Relaxed structures: Au4Al3

One point defect at a time was put into Au4Al3: C interstitial; H interstitial. The perfect cell has 35 atoms. Its lattice was held, and the atoms relaxed.

Au4Al3 (I4/mmm), relaxed in PBEsol:
{"group": "I4/mmm", "cell": {"a": 3.451, "c": 19.063}, "sites": [["Al", "2a", 0, 0, 0], ["Al", "4e", 0, 0, 0.2922], ["Au", "4e", 0, 0, 0.1558], ["Au", "4e", 0, 0, 0.429]]}

A neutral C interstitial in Au4Al3 (I4/mmm), 35-atom cell, relaxed in r2SCAN:
36
Lattice="-3.471 -6.942 0 6.942 -3.471 0 -1.7355 5.2065 9.5592" pbc="T T T"
Al -0.08 -7.036 0.093
Al 3.551 -6.848 0.093
Al 0.093 -3.551 0.092
Al 6.848 -3.392 0.094
Au 1.904 -8.477 1.431
Au 1.568 -5.406 1.431
Au -1.535 -1.904 1.431
Au 1.536 -1.568 1.431
Au -1.735 -5.206 1.531
Au 3.472 -3.471 1.902
Au -0.01 -6.995 3.13
Au 3.481 -6.889 3.13
Au 0.054 -3.481 3.13
Au -0.053 0.01 3.129
Al -1.735 -5.207 4.043
Al 2.007 -4.927 4.019
Al 2.016 -2.007 4.019
Al 4.936 -2.015 4.019
Al -2.015 -1.465 4.019
C 3.471 -3.471 4.127
Al -3.511 -3.451 5.636
Al 0.02 -3.431 5.636
Al -0.02 -0.04 5.636
Al 3.511 -0.02 5.636
Al 3.472 -3.471 6
Au 1.736 1.736 6.539
Au 1.688 -5.223 6.634
Au -1.719 -1.783 6.635
Au 1.719 -1.688 6.634
Au -1.688 1.752 6.635
Au 0.038 -3.426 8.268
Au -0.038 -0.046 8.268
Au 3.516 -0.037 8.268
Au -0.046 3.509 8.268
Au -3.473 -0.001 8.43
Al 1.734 1.737 9.117

A neutral C interstitial in Au4Al3 (I4/mmm), 35-atom cell, relaxed in PBEsol:
36
Lattice="-3.4511 -6.9022 0 6.9022 -3.4511 0 -1.7256 5.1767 9.5314" pbc="T T T"
Al -0.073 -6.999 0.088
Al 3.524 -6.805 0.088
Al 0.097 -3.525 0.087
Al 6.804 -3.378 0.089
Au 1.887 -8.436 1.421
Au 1.563 -5.368 1.421
Au -1.534 -1.888 1.421
Au 1.534 -1.564 1.421
Au -1.725 -5.176 1.525
Au 3.451 -3.452 1.933
Au -0.005 -6.945 3.099
Au 3.456 -6.86 3.099
Au 0.042 -3.456 3.099
Au -0.042 0.005 3.099
Al -1.725 -5.177 4.038
Al 1.975 -4.914 4.01
Al 1.989 -1.975 4.01
Al 4.928 -1.988 4.01
Al -1.988 -1.477 4.01
C 3.452 -3.451 4.109
Al -3.501 -3.438 5.613
Al 0.013 -3.401 5.613
Al -0.013 -0.05 5.613
Al 3.501 -0.013 5.613
Al 3.452 -3.451 5.98
Au 1.726 1.726 6.542
Au 1.676 -5.185 6.638
Au -1.718 -1.775 6.639
Au 1.718 -1.676 6.639
Au -1.676 1.733 6.64
Au 0.039 -3.402 8.237
Au -0.037 -0.049 8.237
Au 3.5 -0.037 8.237
Au -0.049 3.49 8.237
Au -3.453 -0.001 8.405
Al 1.725 1.727 9.116

A neutral H interstitial in Au4Al3 (I4/mmm), 35-atom cell, relaxed in r2SCAN:
36
Lattice="-3.471 -6.942 0 6.942 -3.471 0 -1.7355 5.2065 9.5592" pbc="T T T"
Al 6.824 -3.513 0.015
Al 3.372 -3.429 0.013
Al 0.119 -3.318 0.223
Au 1.669 -8.639 1.298
Au 5.141 -5.259 1.309
Au -1.726 -5.222 1.312
Au 1.687 -5.228 1.301
Au 1.781 -1.616 1.328
Au 3.419 -6.961 2.948
Au 3.438 -3.478 2.946
Au -0.056 -0.001 2.944
Au -0.021 -6.931 2.998
Au -0.021 -3.463 2.965
Al -1.789 -5.206 3.903
Al 1.705 -5.205 3.912
Al -1.776 -1.743 3.92
Al 1.708 -1.738 3.929
Al 5.169 -1.748 3.916
Al -0.042 -3.473 5.543
Al -3.498 -3.425 5.53
Al -0.022 -0.027 5.544
Al 3.454 -3.506 5.554
Al 3.38 -0.006 5.559
Au 1.653 -5.271 6.459
Au 1.741 -1.798 6.508
Au -1.734 -1.716 6.531
Au -1.761 1.757 6.467
Au 1.631 1.776 6.45
Au -0.07 -3.542 8.146
Au -3.678 -0.212 8.177
Au 0.148 -0.079 8.156
Au 3.291 0.184 8.167
H -2.157 1.371 8.249
Au -0.004 3.497 8.162
Al -1.697 -1.664 9.443
Al 1.76 -1.828 9.51

A neutral H interstitial in Au4Al3 (I4/mmm), 35-atom cell, relaxed in PBEsol:
36
Lattice="-3.4511 -6.9022 0 6.9022 -3.4511 0 -1.7256 5.1767 9.5314" pbc="T T T"
Al 6.814 -3.48 0.042
Al 3.393 -3.417 0.005
Al 0.1 -3.316 0.158
Au 1.664 -8.586 1.305
Au -1.71 -5.164 1.314
Au 1.677 -5.199 1.3
Au 5.12 -5.226 1.311
Au 1.773 -1.63 1.329
Au 3.407 -6.913 2.922
Au 3.422 -3.458 2.919
Au -0.009 -3.435 2.935
Au -0.044 0.006 2.914
Au -0.022 -6.885 2.965
Al -1.769 -5.167 3.902
Al 1.699 -5.174 3.905
Al -1.756 -1.727 3.918
Al 1.703 -1.72 3.927
Al 5.141 -1.731 3.912
Al 3.435 -3.47 5.53
Al -3.468 -3.416 5.51
Al -0.028 -3.449 5.521
Al -0.029 -0.011 5.526
Al 3.375 0.004 5.534
Au 1.669 -5.221 6.46
Au 1.71 -1.754 6.523
Au -1.724 -1.726 6.541
Au -1.751 1.761 6.49
Au 1.655 1.766 6.469
Au -0.034 -3.52 8.127
Au 0.093 -0.003 8.129
Au 3.339 0.145 8.141
H -2.337 1.171 8.149
Au -0.035 3.452 8.14
Au -3.644 -0.189 8.153
Al -1.697 -1.688 9.43
Al 1.716 -1.77 9.484
